Relaxed structures: Cu2Al5

In Cu2Al5, one Al atom in 25 (next to 8 Al and 4 Cu) was replaced by Si, Ga or Sn. All runs used one cell of 35 atoms, in which the atoms and the lattice relaxed.

Cu2Al5 (P-1), relaxed in LDA (VASP):
{"group": "P-1", "cell": {"a": 2.718, "b": 6.057, "c": 6.512, "alpha": 74.22, "beta": 89.6, "gamma": 77.06}, "sites": [["Al", "1a", 0, 0, 0], ["Al", "2i", 0.1089, 0.7829, 0.4316], ["Al", "2i", 0.2829, 0.4381, 0.8346], ["Cu", "2i", 0.4087, 0.1795, 0.2444]]}

Si substituting for Al (next to 8 Al and 4 Cu) in Cu2Al5 (P-1), 1 in 25, relaxed in LDA (VASP):
{"group": "P-1", "cell": {"a": 7.587, "b": 8.452, "c": 9.001, "alpha": 70.03, "beta": 77.71, "gamma": 67.69}, "sites": [["Al", "2i", 0.0148, 0.8204, 0.5463], ["Al", "2i", 0.0826, 0.3496, 0.1361], ["Al", "2i", 0.1179, 0.4505, 0.6642], ["Al", "2i", 0.1843, 0.9807, 0.2521], ["Al", "2i", 0.1985, 0.8013, 0.8007], ["Al", "2i", 0.2159, 0.6189, 0.3473], ["Al", "2i", 0.28, 0.1482, 0.9372], ["Al", "2i", 0.3178, 0.2498, 0.4637], ["Al", "2i", 0.3837, 0.7811, 0.0531], ["Al", "2i", 0.4002, 0.6, 0.6002], ["Al", "2i", 0.4155, 0.4198, 0.1461], ["Al", "2i", 0.4806, 0.9502, 0.7366], ["Cu", "2i", 0.0912, 0.6658, 0.0869], ["Cu", "2i", 0.107, 0.1366, 0.7145], ["Cu", "2i", 0.2913, 0.4638, 0.8871], ["Cu", "2i", 0.309, 0.9362, 0.5124], ["Cu", "2i", 0.4926, 0.2629, 0.6881], ["Si", "1a", 0, 0, 0]]}

Ga substituting for Al (next to 8 Al and 4 Cu) in Cu2Al5 (P-1), 1 in 25, relaxed in LDA (VASP):
{"group": "P-1", "cell": {"a": 7.614, "b": 8.457, "c": 8.996, "alpha": 70.03, "beta": 77.57, "gamma": 67.96}, "sites": [["Al", "2i", 0.0156, 0.8196, 0.5468], ["Al", "2i", 0.0815, 0.3498, 0.1358], ["Al", "2i", 0.1186, 0.4499, 0.6641], ["Al", "2i", 0.1859, 0.9803, 0.2535], ["Al", "2i", 0.1991, 0.8006, 0.8005], ["Al", "2i", 0.2156, 0.6195, 0.3468], ["Al", "2i", 0.2803, 0.15, 0.9359], ["Al", "2i", 0.3186, 0.25, 0.4633], ["Al", "2i", 0.3859, 0.7801, 0.0533], ["Al", "2i", 0.4001, 0.5999, 0.6002], ["Al", "2i", 0.4156, 0.4196, 0.1468], ["Al", "2i", 0.4799, 0.951, 0.7355], ["Cu", "2i", 0.093, 0.6613, 0.0882], ["Cu", "2i", 0.1077, 0.1379, 0.7109], ["Cu", "2i", 0.2914, 0.4638, 0.8877], ["Cu", "2i", 0.3076, 0.9369, 0.5132], ["Cu", "2i", 0.4918, 0.2633, 0.6872], ["Ga", "1a", 0, 0, 0]]}

Sn substituting for Al (next to 8 Al and 4 Cu) in Cu2Al5 (P-1), 1 in 25, relaxed in LDA (VASP):
{"group": "P-1", "cell": {"a": 7.658, "b": 8.509, "c": 9.075, "alpha": 69.86, "beta": 77.65, "gamma": 67.74}, "sites": [["Al", "2i", 0.0158, 0.8185, 0.5476], ["Al", "2i", 0.0816, 0.3455, 0.1354], ["Al", "2i", 0.1225, 0.4472, 0.6676], ["Al", "2i", 0.1895, 0.9786, 0.2591], ["Al", "2i", 0.205, 0.7953, 0.7942], ["Al", "2i", 0.2106, 0.6189, 0.3471], ["Al", "2i", 0.2999, 0.1445, 0.9424], ["Al", "2i", 0.3218, 0.2499, 0.4617], ["Al", "2i", 0.387, 0.7718, 0.0572], ["Al", "2i", 0.4015, 0.5979, 0.5988], ["Al", "2i", 0.4157, 0.4167, 0.1482], ["Al", "2i", 0.479, 0.951, 0.7364], ["Cu", "2i", 0.0965, 0.6485, 0.0878], ["Cu", "2i", 0.1169, 0.1382, 0.7005], ["Cu", "2i", 0.2911, 0.4639, 0.8874], ["Cu", "2i", 0.309, 0.9365, 0.513], ["Cu", "2i", 0.4933, 0.2639, 0.6859], ["Sn", "1a", 0, 0, 0]]}
